Crystal record: WRe3P8 (Pm)

WRe3P8 was modelled from WMo3P8 (Pm; itself made from MoP2 by substitution) by replacing Mo by Re.

PBE: plane-wave DFT (VASP), gave the structure
PET-OMat-S: machine-learned potential, relaxed for itself

Computing times, on virtual CPUs of a shared server
Method | k-points | Work | Runs | Total CPU time
PBE (VASP) | 6×10×3 | 5 cells of 12 atoms, relaxed | 36 | 3.5 h
PET-OMat-S | n/a | 5 cells of 12 atoms, relaxed, some with phonons and elastic constants | 430 | 2.9 min
This crystal was computed as one of a series. A total includes any relaxation, mostly from another method's geometry, and further runs for band edges, spin states, other properties or references, whose cells and meshes can differ.

The formation energy's elemental references include orthorhombic P. The density of states is a broadened average over interpolated bands, and can be 20% or more from the value at the Fermi level itself.

The crystal is monoclinic (Pm). Its primitive cell in POSCAR format:
WRe3P8
1.0
5.0953 0 -0.0276
0 3.1044 0
-0.0639 0 11.1336
P Re W
8 3 1
Direct
0.6048 0.5 0.0664
0.1364 0.5 0.9395
0.8262 0.5 0.8014
0.2816 0.5 0.1983
0.632 0 0.5647
0.1094 0 0.4322
0.784 0 0.3008
0.3267 0 0.7004
0.4789 0.5 0.3978
0.5293 0 0.8994
0.9701 0 0.101
0.0205 0.5 0.598

Formation energy (eV/atom): PBE gives −0.285, PET-OMat-S gives −0.282
Volume per atom (Å³): PBE gives 14.68, PET-OMat-S gives 14.66
Bulk modulus (GPa): PET-OMat-S gives 180
Density of states within 0.4 eV of E_F (states/eV per atom): PBE gives 0.35

It has no band gap in PBE, and the states at the Fermi level are mainly Re d and P p.

At 0 K, PET-OMat-S finds no imaginary vibration in a supercell of 48 atoms.